Relaxed structures: ZrO2

In ZrO2, every Zr atom was replaced by Ti, Sn or Hf. Each began in the structure of ZrO2, and the atoms and the lattice relaxed within its symmetry.

TiO2 (Fm-3m), held on the lattice of ZrO2, relaxed in LDA (VASP):
{"group": "Fm-3m", "cell": {"a": 5.034}, "sites": [["O", "8c", 0.25, 0.25, 0.25], ["Ti", "4a", 0, 0, 0]]}
